Relaxed structures: Pt2Se3Te

Hydrostatic pressure was applied to Pt2Se3Te. The atoms and the lattice relaxed at each pressure.

Pt2Se3Te (P3m1), relaxed in LDA (GPAW):
{"group": "P3m1", "cell": {"a": 3.815, "c": 9.589}, "sites": [["Pt", "1b", "1/3", "2/3", 0.0096], ["Pt", "1b", "1/3", "2/3", 0.495], ["Se", "1a", 0, 0, 0.3667], ["Se", "1c", "2/3", "1/3", 0.1421], ["Se", "1c", "2/3", "1/3", 0.6215], ["Te", "1a", 0, 0, 0.865]]}

Pt2Se3Te (P3m1), relaxed in r2SCAN+rVV10 (VASP):
{"group": "P3m1", "cell": {"a": 3.825, "c": 10.381}, "sites": [["Pt", "1b", "1/3", "2/3", 0.0114], ["Pt", "1b", "1/3", "2/3", 0.4929], ["Se", "1a", 0, 0, 0.3715], ["Se", "1c", "2/3", "1/3", 0.137], ["Se", "1c", "2/3", "1/3", 0.6134], ["Te", "1a", 0, 0, 0.8739]]}

Pt2Se3Te (P3m1), at 0.5 GPa, relaxed in r2SCAN+D3(BJ) (our DFT code):
{"group": "P3m1", "cell": {"a": 3.82, "c": 10.147}, "sites": [["Pt", "1b", "1/3", "2/3", 0.0105], ["Pt", "1b", "1/3", "2/3", 0.4938], ["Se", "1a", 0, 0, 0.3702], ["Se", "1c", "2/3", "1/3", 0.1384], ["Se", "1c", "2/3", "1/3", 0.6165], ["Te", "1a", 0, 0, 0.8705]]}

Pt2Se3Te (P3m1), at 0.5 GPa, relaxed in rVV10 (our DFT code):
{"group": "P3m1", "cell": {"a": 3.906, "c": 10.275}, "sites": [["Pt", "1b", "1/3", "2/3", 0.0104], ["Pt", "1b", "1/3", "2/3", 0.494], ["Se", "1a", 0, 0, 0.3691], ["Se", "1c", "2/3", "1/3", 0.1395], ["Se", "1c", "2/3", "1/3", 0.6179], ["Te", "1a", 0, 0, 0.8692]]}

Pt2Se3Te (P3m1), at 0.5 GPa, relaxed in LDA (GPAW):
{"group": "P3m1", "cell": {"a": 3.812, "c": 9.537}, "sites": [["Pt", "1b", "1/3", "2/3", 0.0096], ["Pt", "1b", "1/3", "2/3", 0.4951], ["Se", "1a", 0, 0, 0.3661], ["Se", "1c", "2/3", "1/3", 0.1427], ["Se", "1c", "2/3", "1/3", 0.6222], ["Te", "1a", 0, 0, 0.8643]]}

Pt2Se3Te (P3m1), at 0.5 GPa, relaxed in r2SCAN+rVV10 (VASP):
{"group": "P3m1", "cell": {"a": 3.825, "c": 10.227}, "sites": [["Pt", "1b", "1/3", "2/3", 0.0107], ["Pt", "1b", "1/3", "2/3", 0.4936], ["Se", "1a", 0, 0, 0.3705], ["Se", "1c", "2/3", "1/3", 0.138], ["Se", "1c", "2/3", "1/3", 0.6157], ["Te", "1a", 0, 0, 0.8715]]}

Pt2Se3Te (P3m1), at 0.5 GPa, relaxed in HSE06+D3(BJ) (our DFT code):
{"group": "P3m1", "cell": {"a": 3.794, "c": 9.534}, "sites": [["Pt", "1b", "1/3", "2/3", 0.01], ["Pt", "1b", "1/3", "2/3", 0.4951], ["Se", "1a", 0, 0, 0.3658], ["Se", "1c", "2/3", "1/3", 0.1429], ["Se", "1c", "2/3", "1/3", 0.6227], ["Te", "1a", 0, 0, 0.8635]]}

Pt2Se3Te (P3m1), at 1 GPa, relaxed in r2SCAN+D3(BJ) (our DFT code):
{"group": "P3m1", "cell": {"a": 3.819, "c": 10.037}, "sites": [["Pt", "1b", "1/3", "2/3", 0.01], ["Pt", "1b", "1/3", "2/3", 0.4944], ["Se", "1a", 0, 0, 0.3695], ["Se", "1c", "2/3", "1/3", 0.1391], ["Se", "1c", "2/3", "1/3", 0.6181], ["Te", "1a", 0, 0, 0.8688]]}

Pt2Se3Te (P3m1), at 1 GPa, relaxed in rVV10 (our DFT code):
{"group": "P3m1", "cell": {"a": 3.903, "c": 10.189}, "sites": [["Pt", "1b", "1/3", "2/3", 0.01], ["Pt", "1b", "1/3", "2/3", 0.4945], ["Se", "1a", 0, 0, 0.3686], ["Se", "1c", "2/3", "1/3", 0.14], ["Se", "1c", "2/3", "1/3", 0.6192], ["Te", "1a", 0, 0, 0.8678]]}

Pt2Se3Te (P3m1), at 1 GPa, relaxed in LDA (GPAW):
{"group": "P3m1", "cell": {"a": 3.809, "c": 9.491}, "sites": [["Pt", "1b", "1/3", "2/3", 0.0096], ["Pt", "1b", "1/3", "2/3", 0.4951], ["Se", "1a", 0, 0, 0.3656], ["Se", "1c", "2/3", "1/3", 0.1433], ["Se", "1c", "2/3", "1/3", 0.6227], ["Te", "1a", 0, 0, 0.8638]]}

Pt2Se3Te (P3m1), at 1 GPa, relaxed in r2SCAN+rVV10 (VASP):
{"group": "P3m1", "cell": {"a": 3.824, "c": 10.111}, "sites": [["Pt", "1b", "1/3", "2/3", 0.0103], ["Pt", "1b", "1/3", "2/3", 0.4941], ["Se", "1a", 0, 0, 0.3698], ["Se", "1c", "2/3", "1/3", 0.1388], ["Se", "1c", "2/3", "1/3", 0.6173], ["Te", "1a", 0, 0, 0.8697]]}

Pt2Se3Te (P3m1), at 1 GPa, relaxed in HSE06+D3(BJ) (our DFT code):
{"group": "P3m1", "cell": {"a": 3.791, "c": 9.49}, "sites": [["Pt", "1b", "1/3", "2/3", 0.0101], ["Pt", "1b", "1/3", "2/3", 0.4951], ["Se", "1a", 0, 0, 0.3654], ["Se", "1c", "2/3", "1/3", 0.1434], ["Se", "1c", "2/3", "1/3", 0.6231], ["Te", "1a", 0, 0, 0.863]]}

Pt2Se3Te (P3m1), at 2 GPa, relaxed in r2SCAN+D3(BJ) (our DFT code):
{"group": "P3m1", "cell": {"a": 3.815, "c": 9.873}, "sites": [["Pt", "1b", "1/3", "2/3", 0.0098], ["Pt", "1b", "1/3", "2/3", 0.4947], ["Se", "1a", 0, 0, 0.3682], ["Se", "1c", "2/3", "1/3", 0.1406], ["Se", "1c", "2/3", "1/3", 0.6201], ["Te", "1a", 0, 0, 0.8666]]}

Pt2Se3Te (P3m1), at 2 GPa, relaxed in rVV10 (our DFT code):
{"group": "P3m1", "cell": {"a": 3.896, "c": 10.06}, "sites": [["Pt", "1b", "1/3", "2/3", 0.0099], ["Pt", "1b", "1/3", "2/3", 0.4946], ["Se", "1a", 0, 0, 0.3673], ["Se", "1c", "2/3", "1/3", 0.1414], ["Se", "1c", "2/3", "1/3", 0.6206], ["Te", "1a", 0, 0, 0.8662]]}

Pt2Se3Te (P3m1), at 2 GPa, relaxed in LDA (GPAW):
{"group": "P3m1", "cell": {"a": 3.803, "c": 9.408}, "sites": [["Pt", "1b", "1/3", "2/3", 0.0096], ["Pt", "1b", "1/3", "2/3", 0.4951], ["Se", "1a", 0, 0, 0.3647], ["Se", "1c", "2/3", "1/3", 0.1442], ["Se", "1c", "2/3", "1/3", 0.6236], ["Te", "1a", 0, 0, 0.8627]]}

Pt2Se3Te (P3m1), at 2 GPa, relaxed in optPBE-vdW (VASP):
{"group": "P3m1", "cell": {"a": 3.878, "c": 10.085}, "sites": [["Pt", "1b", "1/3", "2/3", 0.0097], ["Pt", "1b", "1/3", "2/3", 0.4947], ["Se", "1a", 0, 0, 0.3684], ["Se", "1c", "2/3", "1/3", 0.1402], ["Se", "1c", "2/3", "1/3", 0.6199], ["Te", "1a", 0, 0, 0.8671]]}

Pt2Se3Te (P3m1), at 2 GPa, relaxed in r2SCAN+rVV10 (VASP):
{"group": "P3m1", "cell": {"a": 3.822, "c": 9.918}, "sites": [["Pt", "1b", "1/3", "2/3", 0.0097], ["Pt", "1b", "1/3", "2/3", 0.4948], ["Se", "1a", 0, 0, 0.3684], ["Se", "1c", "2/3", "1/3", 0.1403], ["Se", "1c", "2/3", "1/3", 0.6199], ["Te", "1a", 0, 0, 0.8669]]}

Pt2Se3Te (P3m1), at 2 GPa, relaxed in HSE06+D3(BJ) (our DFT code):
{"group": "P3m1", "cell": {"a": 3.786, "c": 9.412}, "sites": [["Pt", "1b", "1/3", "2/3", 0.0102], ["Pt", "1b", "1/3", "2/3", 0.4951], ["Se", "1a", 0, 0, 0.3645], ["Se", "1c", "2/3", "1/3", 0.1443], ["Se", "1c", "2/3", "1/3", 0.6239], ["Te", "1a", 0, 0, 0.8621]]}
